CuGaHfTiO6 (R3)

This crystal was derived from CuAlTi2O6 (R3; itself made from NiTiO3 by substitution) by replacing 50% of the Ti by Hf in an ordered pattern, then replacing Al by Ga.

Method
PBE: plane-wave DFT (VASP), gave the structure
PBE0: hybrid DFT (our DFT code), at the PBE geometry
SevenNet-l3i5: machine-learned potential, relaxed for itself

Computing times, on virtual CPUs of a shared Intel Xeon (Granite Rapids) server
Method | k-points | One run
PBE (VASP) | 7×7×7 | not given
r2SCAN (our DFT code) | 7×7×7 | 71 s on 1 CPU
PBE0 (our DFT code) | 4×4×4 | 4.9 min on 1 CPU
SevenNet-l3i5 | n/a | under 1 s on 1 CPU
One run is the wall time to compute the 10-atom cell from scratch, at fixed geometry with those k-points, plus any analysis of its bands, orbitals and charges, which differs between methods.

Structure
The crystal is trigonal (R3). Its primitive cell in JSON:
{"lattice_angstrom": [[-1.5107, 2.6165, -4.6542], [3.0213, 0.0, -4.6542], [-1.5107, -2.6165, -4.6542]], "species": ["O", "O", "O", "O", "O", "O", "Ga", "Hf", "Ti", "Cu"], "fractional": [[0.792, 0.0212, 0.4307], [0.0212, 0.4307, 0.792], [0.4307, 0.792, 0.0212], [0.2639, 0.9182, 0.5441], [0.9182, 0.5441, 0.2639], [0.5441, 0.2639, 0.9182], [0.6416, 0.6416, 0.6416], [0.8566, 0.8566, 0.8566], [0.1456, 0.1456, 0.1456], [0.386, 0.386, 0.386]]}

Stability
At 0 K, SevenNet-l3i5 finds no imaginary vibration in a supercell of 80 atoms.

Properties
Band gap (eV): PBE gives 1.04, PBE0 gives 3.08
Formation energy (eV/atom): PBE gives −2.361, SevenNet-l3i5 gives −2.342
Volume per atom (Å³): PBE gives 11.04, SevenNet-l3i5 gives 10.99
Bulk modulus (GPa): SevenNet-l3i5 gives 148

In PBE the gap is direct; the valence edge is mainly Cu d; the conduction edge is mainly Ti d.